Relaxed structures: Cr3Si4

In Cr3Si4, one Si atom in 20 (next to 6 Cr and 4 Si) was replaced by Al or Ga. All runs used one cell of 35 atoms, in which the atoms and the lattice relaxed.

Cr3Si4 (I4/mmm), relaxed in PBEsol (our DFT code):
{"group": "I4/mmm", "cell": {"a": 3.015, "c": 17.798}, "sites": [["Cr", "2a", 0, 0, 0], ["Cr", "4e", 0, 0, 0.2909], ["Si", "4e", 0, 0, 0.1454], ["Si", "4e", 0, 0, 0.4311]]}

Cr3Si4 (I4/mmm), relaxed in r2SCAN+rVV10 (our DFT code):
{"group": "I4/mmm", "cell": {"a": 3.018, "c": 17.725}, "sites": [["Cr", "2a", 0, 0, 0], ["Cr", "4e", 0, 0, 0.2905], ["Si", "4e", 0, 0, 0.1448], ["Si", "4e", 0, 0, 0.4312]]}

Cr3Si4 (I4/mmm), relaxed in MS-PBEl (VASP):
{"group": "I4/mmm", "cell": {"a": 3.032, "c": 17.802}, "sites": [["Cr", "2a", 0, 0, 0], ["Cr", "4e", 0, 0, 0.2898], ["Si", "4e", 0, 0, 0.1453], ["Si", "4e", 0, 0, 0.4312]]}

Cr3Si4 (I4/mmm), relaxed in HSE06 (our DFT code):
{"group": "I4/mmm", "cell": {"a": 3.018, "c": 17.619}, "sites": [["Cr", "2a", 0, 0, 0], ["Cr", "4e", 0, 0, 0.2894], ["Si", "4e", 0, 0, 0.1452], ["Si", "4e", 0, 0, 0.4316]]}

Al substituting for Si (next to 6 Cr and 4 Si) in Cr3Si4 (I4/mmm), 1 in 20, relaxed in r2SCAN (our DFT code):
{"group": "I4", "cell": {"a": 6.765, "c": 17.814}, "sites": [["Al", "2a", 0, 0, 0.9433], ["Cr", "2a", 0, 0, 0.0905], ["Cr", "2a", 0, 0, 0.5096], ["Cr", "2a", 0, 0, 0.7977], ["Cr", "8c", 0.099, 0.2995, 0.2995], ["Cr", "8c", 0.0993, 0.2999, 0.5903], ["Cr", "8c", 0.1019, 0.3057, 0.0114], ["Si", "2a", 0, 0, 0.2313], ["Si", "2a", 0, 0, 0.3691], ["Si", "2a", 0, 0, 0.6554], ["Si", "8c", 0.0995, 0.2995, 0.1556], ["Si", "8c", 0.0996, 0.2995, 0.7309], ["Si", "8c", 0.1005, 0.3016, 0.868], ["Si", "8c", 0.1043, 0.3009, 0.445]]}

Al substituting for Si (next to 6 Cr and 4 Si) in Cr3Si4 (I4/mmm), 1 in 20, relaxed in PBEsol (our DFT code):
{"group": "I4", "cell": {"a": 6.747, "c": 17.859}, "sites": [["Al", "2a", 0, 0, 0.9439], ["Cr", "2a", 0, 0, 0.0907], ["Cr", "2a", 0, 0, 0.5092], ["Cr", "2a", 0, 0, 0.798], ["Cr", "8c", 0.0991, 0.2995, 0.2995], ["Cr", "8c", 0.0993, 0.2999, 0.5908], ["Cr", "8c", 0.1019, 0.3062, 0.0111], ["Si", "2a", 0, 0, 0.2311], ["Si", "2a", 0, 0, 0.3692], ["Si", "2a", 0, 0, 0.6548], ["Si", "8c", 0.0996, 0.2994, 0.155], ["Si", "8c", 0.0996, 0.2995, 0.7308], ["Si", "8c", 0.1005, 0.3018, 0.8681], ["Si", "8c", 0.1044, 0.3008, 0.4456]]}

Al substituting for Si (next to 6 Cr and 4 Si) in Cr3Si4 (I4/mmm), 1 in 20, relaxed in r2SCAN+rVV10 (our DFT code):
{"group": "I4", "cell": {"a": 6.752, "c": 17.796}, "sites": [["Al", "2a", 0, 0, 0.9434], ["Cr", "2a", 0, 0, 0.0905], ["Cr", "2a", 0, 0, 0.5096], ["Cr", "2a", 0, 0, 0.7978], ["Cr", "8c", 0.099, 0.2995, 0.2995], ["Cr", "8c", 0.0993, 0.2999, 0.5903], ["Cr", "8c", 0.1019, 0.3056, 0.0114], ["Si", "2a", 0, 0, 0.2313], ["Si", "2a", 0, 0, 0.3691], ["Si", "2a", 0, 0, 0.6554], ["Si", "8c", 0.0995, 0.2995, 0.1556], ["Si", "8c", 0.0997, 0.2995, 0.7309], ["Si", "8c", 0.1004, 0.3016, 0.868], ["Si", "8c", 0.1043, 0.3009, 0.445]]}

Al substituting for Si (next to 6 Cr and 4 Si) in Cr3Si4 (I4/mmm), 1 in 20, relaxed in MS-PBEl (VASP):
{"group": "I4", "cell": {"a": 6.782, "c": 17.878}, "sites": [["Al", "2a", 0, 0, 0.9437], ["Cr", "2a", 0, 0, 0.0898], ["Cr", "2a", 0, 0, 0.5104], ["Cr", "2a", 0, 0, 0.7977], ["Cr", "8c", 0.0989, 0.2996, 0.2995], ["Cr", "8c", 0.0993, 0.2999, 0.5896], ["Cr", "8c", 0.1019, 0.3054, 0.0122], ["Si", "2a", 0, 0, 0.2314], ["Si", "2a", 0, 0, 0.3691], ["Si", "2a", 0, 0, 0.655], ["Si", "8c", 0.0996, 0.2995, 0.1552], ["Si", "8c", 0.0997, 0.2996, 0.7309], ["Si", "8c", 0.1004, 0.3013, 0.8679], ["Si", "8c", 0.1039, 0.3008, 0.4455]]}

Al substituting for Si (next to 6 Cr and 4 Si) in Cr3Si4 (I4/mmm), 1 in 20, relaxed in HSE06 (our DFT code):
{"group": "I4", "cell": {"a": 6.75, "c": 17.702}, "sites": [["Al", "2a", 0, 0, 0.9434], ["Cr", "2a", 0, 0, 0.0894], ["Cr", "2a", 0, 0, 0.5108], ["Cr", "2a", 0, 0, 0.7975], ["Cr", "8c", 0.0988, 0.2996, 0.2995], ["Cr", "8c", 0.0992, 0.3, 0.5892], ["Cr", "8c", 0.1018, 0.3047, 0.0126], ["Si", "2a", 0, 0, 0.232], ["Si", "2a", 0, 0, 0.3686], ["Si", "2a", 0, 0, 0.655], ["Si", "8c", 0.0994, 0.2995, 0.1552], ["Si", "8c", 0.0997, 0.2995, 0.7314], ["Si", "8c", 0.1004, 0.3013, 0.8674], ["Si", "8c", 0.1039, 0.3009, 0.4454]]}

Ga substituting for Si (next to 6 Cr and 4 Si) in Cr3Si4 (I4/mmm), 1 in 20, relaxed in r2SCAN (our DFT code):
{"group": "I4", "cell": {"a": 6.774, "c": 17.787}, "sites": [["Cr", "2a", 0, 0, 0.0902], ["Cr", "2a", 0, 0, 0.5097], ["Cr", "2a", 0, 0, 0.7978], ["Cr", "8c", 0.0993, 0.2999, 0.5903], ["Cr", "8c", 0.0997, 0.2996, 0.2996], ["Cr", "8c", 0.1022, 0.306, 0.0112], ["Ga", "2a", 0, 0, 0.9441], ["Si", "2a", 0, 0, 0.2312], ["Si", "2a", 0, 0, 0.3689], ["Si", "2a", 0, 0, 0.6555], ["Si", "8c", 0.0995, 0.2995, 0.1555], ["Si", "8c", 0.0996, 0.2995, 0.7309], ["Si", "8c", 0.1004, 0.302, 0.8682], ["Si", "8c", 0.1029, 0.3002, 0.4449]]}

Ga substituting for Si (next to 6 Cr and 4 Si) in Cr3Si4 (I4/mmm), 1 in 20, relaxed in PBEsol (our DFT code):
{"group": "I4", "cell": {"a": 6.755, "c": 17.832}, "sites": [["Cr", "2a", 0, 0, 0.0904], ["Cr", "2a", 0, 0, 0.5093], ["Cr", "2a", 0, 0, 0.7979], ["Cr", "8c", 0.0993, 0.2998, 0.5907], ["Cr", "8c", 0.0998, 0.2995, 0.2995], ["Cr", "8c", 0.1021, 0.3064, 0.0108], ["Ga", "2a", 0, 0, 0.9448], ["Si", "2a", 0, 0, 0.2311], ["Si", "2a", 0, 0, 0.369], ["Si", "2a", 0, 0, 0.6549], ["Si", "8c", 0.0996, 0.2994, 0.1549], ["Si", "8c", 0.0996, 0.2996, 0.7308], ["Si", "8c", 0.1003, 0.3018, 0.8684], ["Si", "8c", 0.1031, 0.3001, 0.4455]]}

Ga substituting for Si (next to 6 Cr and 4 Si) in Cr3Si4 (I4/mmm), 1 in 20, relaxed in r2SCAN+rVV10 (our DFT code):
{"group": "I4", "cell": {"a": 6.76, "c": 17.769}, "sites": [["Cr", "2a", 0, 0, 0.0901], ["Cr", "2a", 0, 0, 0.5097], ["Cr", "2a", 0, 0, 0.7978], ["Cr", "8c", 0.0993, 0.2999, 0.5903], ["Cr", "8c", 0.0997, 0.2996, 0.2996], ["Cr", "8c", 0.1021, 0.3059, 0.0112], ["Ga", "2a", 0, 0, 0.9442], ["Si", "2a", 0, 0, 0.2312], ["Si", "2a", 0, 0, 0.3689], ["Si", "2a", 0, 0, 0.6554], ["Si", "8c", 0.0995, 0.2995, 0.1555], ["Si", "8c", 0.0996, 0.2995, 0.7309], ["Si", "8c", 0.1004, 0.3019, 0.8682], ["Si", "8c", 0.1029, 0.3002, 0.4449]]}

Ga substituting for Si (next to 6 Cr and 4 Si) in Cr3Si4 (I4/mmm), 1 in 20, relaxed in MS-PBEl (VASP):
{"group": "I4", "cell": {"a": 6.788, "c": 17.852}, "sites": [["Cr", "2a", 0, 0, 0.1978], ["Cr", "2a", 0, 0, 0.4897], ["Cr", "2a", 0, 0, 0.9103], ["Cr", "8c", 0.0993, 0.3, 0.9895], ["Cr", "8c", 0.0997, 0.2997, 0.6995], ["Cr", "8c", 0.1022, 0.306, 0.4119], ["Ga", "2a", 0, 0, 0.3458], ["Si", "2a", 0, 0, 0.055], ["Si", "2a", 0, 0, 0.6312], ["Si", "2a", 0, 0, 0.7688], ["Si", "8c", 0.0996, 0.2995, 0.555], ["Si", "8c", 0.0997, 0.2996, 0.1309], ["Si", "8c", 0.1, 0.3009, 0.2682], ["Si", "8c", 0.1025, 0.3001, 0.8452]]}

Ga substituting for Si (next to 6 Cr and 4 Si) in Cr3Si4 (I4/mmm), 1 in 20, relaxed in HSE06 (our DFT code):
{"group": "I4", "cell": {"a": 6.759, "c": 17.679}, "sites": [["Cr", "2a", 0, 0, 0.0891], ["Cr", "2a", 0, 0, 0.5107], ["Cr", "2a", 0, 0, 0.7976], ["Cr", "8c", 0.0989, 0.3001, 0.5892], ["Cr", "8c", 0.0995, 0.2996, 0.2996], ["Cr", "8c", 0.1022, 0.3054, 0.0126], ["Ga", "2a", 0, 0, 0.9441], ["Si", "2a", 0, 0, 0.2319], ["Si", "2a", 0, 0, 0.3685], ["Si", "2a", 0, 0, 0.655], ["Si", "8c", 0.0993, 0.2995, 0.1552], ["Si", "8c", 0.0996, 0.2993, 0.7314], ["Si", "8c", 0.1005, 0.302, 0.8675], ["Si", "8c", 0.1026, 0.3001, 0.4454]]}
